Relaxed structures: Ti2Si3C5

A uniaxial stress strained Ti2Si3C5 along [0001]. Positive strain is tensile. The atoms and the rest of the lattice relaxed, so that the only stress is the imposed one.

Ti2Si3C5 (P3m1), -1% uniaxial strain along [0001], relaxed in PBEsol:
{"group": "P3m1", "cell": {"a": 3.176, "c": 12.886}, "sites": [["C", "1a", 0, 0, 0.5474], ["C", "1a", 0, 0, 0.9491], ["C", "1b", "1/3", "2/3", 0.1638], ["C", "1b", "1/3", "2/3", 0.7375], ["C", "1c", "2/3", "1/3", 0.3549], ["Si", "1a", 0, 0, 0.4001], ["Si", "1b", "1/3", "2/3", 0.5938], ["Si", "1c", "2/3", "1/3", 0.2067], ["Ti", "1a", 0, 0, 0.793], ["Ti", "1b", "1/3", "2/3", 0.0037]]}

Ti2Si3C5 (P3m1), -0.5% uniaxial strain along [0001], relaxed in PBEsol:
{"group": "P3m1", "cell": {"a": 3.172, "c": 12.951}, "sites": [["C", "1a", 0, 0, 0.547], ["C", "1a", 0, 0, 0.949], ["C", "1b", "1/3", "2/3", 0.1639], ["C", "1b", "1/3", "2/3", 0.7369], ["C", "1c", "2/3", "1/3", 0.3548], ["Si", "1a", 0, 0, 0.4002], ["Si", "1b", "1/3", "2/3", 0.5935], ["Si", "1c", "2/3", "1/3", 0.2071], ["Ti", "1a", 0, 0, 0.7932], ["Ti", "1b", "1/3", "2/3", 0.0042]]}

Ti2Si3C5 (P3m1), +0.5% uniaxial strain along [0001], relaxed in PBEsol:
{"group": "P3m1", "cell": {"a": 3.164, "c": 13.082}, "sites": [["C", "1a", 0, 0, 0.5463], ["C", "1a", 0, 0, 0.9488], ["C", "1b", "1/3", "2/3", 0.1643], ["C", "1b", "1/3", "2/3", 0.7358], ["C", "1c", "2/3", "1/3", 0.3547], ["Si", "1a", 0, 0, 0.4004], ["Si", "1b", "1/3", "2/3", 0.5931], ["Si", "1c", "2/3", "1/3", 0.2079], ["Ti", "1a", 0, 0, 0.7935], ["Ti", "1b", "1/3", "2/3", 0.0052]]}

Ti2Si3C5 (P3m1), +1% uniaxial strain along [0001], relaxed in PBEsol:
{"group": "P3m1", "cell": {"a": 3.161, "c": 13.147}, "sites": [["C", "1a", 0, 0, 0.546], ["C", "1a", 0, 0, 0.9487], ["C", "1b", "1/3", "2/3", 0.1644], ["C", "1b", "1/3", "2/3", 0.7353], ["C", "1c", "2/3", "1/3", 0.3547], ["Si", "1a", 0, 0, 0.4004], ["Si", "1b", "1/3", "2/3", 0.5929], ["Si", "1c", "2/3", "1/3", 0.2082], ["Ti", "1a", 0, 0, 0.7936], ["Ti", "1b", "1/3", "2/3", 0.0056]]}

Ti2Si3C5 (P3m1), +1% uniaxial strain along [0001], other dimensions held, relaxed in PBEsol:
{"group": "P3m1", "cell": {"a": 3.168, "c": 13.147}, "sites": [["C", "1a", 0, 0, 0.5462], ["C", "1a", 0, 0, 0.9488], ["C", "1b", "1/3", "2/3", 0.1643], ["C", "1b", "1/3", "2/3", 0.7355], ["C", "1c", "2/3", "1/3", 0.3547], ["Si", "1a", 0, 0, 0.4004], ["Si", "1b", "1/3", "2/3", 0.593], ["Si", "1c", "2/3", "1/3", 0.2081], ["Ti", "1a", 0, 0, 0.7936], ["Ti", "1b", "1/3", "2/3", 0.0054]]}
